Relaxed structures: TlS

In TlS, a fraction x of the Tl atoms was replaced by Ga. Every composition used one cell of 8 atoms with 4 of these sites, and the atoms and the lattice relaxed.

TlS (I4/mcm), relaxed in LDA (GPAW):
{"group": "I4/mcm", "cell": {"a": 7.565, "c": 6.714}, "sites": [["S", "8h", 0.1785, 0.3215, 0], ["Tl", "4a", 0, 0, 0.25], ["Tl", "4b", 0, 0.5, 0.25]]}

Tl3GaS4 (I422), unstable to distortion according to a learned potential, relaxed in PBEsol (VASP):
{"group": "I422", "cell": {"a": 7.544, "c": 6.73}, "sites": [["Ga", "2b", 0, 0, 0.5], ["S", "8j", 0.1814, 0.3186, 0.75], ["Tl", "2a", 0, 0, 0], ["Tl", "4c", 0, 0.5, 0]]}

Tl3GaS4 (I422), unstable to distortion according to a learned potential, relaxed in LDA (GPAW):
{"group": "I422", "cell": {"a": 7.412, "c": 6.64}, "sites": [["Ga", "2b", 0, 0, 0.5], ["S", "8j", 0.1837, 0.3163, 0.75], ["Tl", "2a", 0, 0, 0], ["Tl", "4c", 0, 0.5, 0]]}

TlGaS2 (I222), unstable to distortion according to a learned potential, relaxed in PBEsol (VASP):
{"group": "I222", "cell": {"a": 6.441, "b": 7.447, "c": 7.612}, "sites": [["Ga", "2a", 0, 0, 0], ["Ga", "2d", 0, 0.5, 0], ["S", "8k", 0.2197, 0.3251, 0.1663], ["Tl", "2b", 0, 0.5, 0.5], ["Tl", "2c", 0, 0, 0.5]]}

TlGaS2 (I222), unstable to distortion according to a learned potential, relaxed in LDA (GPAW):
{"group": "I222", "cell": {"a": 6.363, "b": 7.341, "c": 7.476}, "sites": [["Ga", "2a", 0, 0, 0], ["Ga", "2d", 0, 0.5, 0], ["S", "8k", 0.2222, 0.3224, 0.1697], ["Tl", "2b", 0, 0.5, 0.5], ["Tl", "2c", 0, 0, 0.5]]}

TlGa3S4 (I422), unstable to distortion according to a learned potential, relaxed in PBEsol (VASP):
{"group": "I422", "cell": {"a": 7.541, "c": 6.054}, "sites": [["Ga", "2b", 0, 0, 0.5], ["Ga", "4c", 0, 0.5, 0], ["S", "8j", 0.1624, 0.3376, 0.25], ["Tl", "2a", 0, 0, 0]]}

TlGa3S4 (I422), unstable to distortion according to a learned potential, relaxed in LDA (GPAW):
{"group": "I422", "cell": {"a": 7.424, "c": 6.012}, "sites": [["Ga", "2b", 0, 0, 0.5], ["Ga", "4c", 0, 0.5, 0], ["S", "8j", 0.1659, 0.3341, 0.25], ["Tl", "2a", 0, 0, 0]]}

GaS (I4/mcm), unstable to distortion according to a learned potential, relaxed in r2SCAN (VASP):
{"group": "I4/mcm", "cell": {"a": 7.513, "c": 6.0}, "sites": [["Ga", "4a", 0, 0, 0.25], ["Ga", "4b", 0, 0.5, 0.25], ["S", "8h", 0.1634, 0.3366, 0.5]]}

GaS (I4/mcm), unstable to distortion according to a learned potential, relaxed in PBEsol (VASP):
{"group": "I4/mcm", "cell": {"a": 7.32, "c": 5.953}, "sites": [["Ga", "4a", 0, 0, 0.25], ["Ga", "4b", 0, 0.5, 0.25], ["S", "8h", 0.1687, 0.3313, 0.5]]}
